Ba3SrO4 (Amm2)

Ba3SrO4 was modelled from BaO (P42/mnm) by replacing 25% of the Ba by Sr in an ordered pattern.

Method
VASP relaxed the cell in HSE06, with PBE PAW potentials (O, Sr_sv, Ba_sv_GW), a 520 eV cutoff, Gaussian smearing of 0.02 eV, 25% exact exchange screened at 0.2 1/Å, and energies, forces and stresses corrected to twice the k-points along each axis by r2SCAN's change. That geometry also served for G0W0@HSE06 (VASP). A copy was also relaxed with r2SCAN (VASP).

Computing times, on virtual CPUs of a shared Intel Xeon server
Method | k-points | One run
HSE06 (VASP) | 3×3×4 | 6.8 min on 16 CPUs
r2SCAN (VASP) | 4×4×6 | 4.8 min on 1 CPU
G0W0@HSE06 (VASP) | 2×2×3 | 15 min on 16 CPUs
evGW0@r2SCAN (VASP) | 2×2×3 | 7.9 min on 16 CPUs
One run is the wall time to compute the 8-atom cell from scratch, at fixed geometry with those k-points, plus any analysis of its bands, orbitals and charges, which differs between methods. Semilocal runs correct the energies, forces and stresses of HSE06 (VASP) for a coarse k-mesh, and a single run's time leaves them out.

The G0W0@HSE06 gap is rough, as its basis and k-mesh aren't fully converged. The HSE06 k-mesh is coarse, which can put its gap about 0.05 eV off.

Structure
{"space_group": "Amm2 (No. 38)", "abc_angstrom": [4.244, 9.987, 9.806], "angles": [90, 90, 90], "sites": [["O", "4d", 0, 0.173, 0.0094], ["O", "2b", 0.5, 0, 0.675], ["O", "2b", 0.5, 0, 0.3119], ["Sr", "2a", 0, 0, 0.1839], ["Ba", "2a", 0, 0, 0.816], ["Ba", "4e", 0.5, 0.1876, 0.4971]]}

Stability
At 0 K, PBEsol in the program VASP finds almost no stiffness against one strain.

Properties
Method | Band gap (eV) | Formation energy (eV/atom) | Volume per atom (Å³) | Harmonic-mean electron mass (m_e)
HSE06 | 3.01 | −2.574 | 25.97 | n/a
G0W0@HSE06 | 3.43 | n/a | n/a | n/a
r2SCAN | 2.11 | −2.732 | 25.98 | 0.457

In HSE06 the gap is indirect; the conduction edge is mainly Ba s and O s. The self-consistent evGW0@r2SCAN in the program VASP gives a band gap of 3.05 eV. The force field rigid-ion Morse has no result, as its cell changes shape by over a third as it relaxes.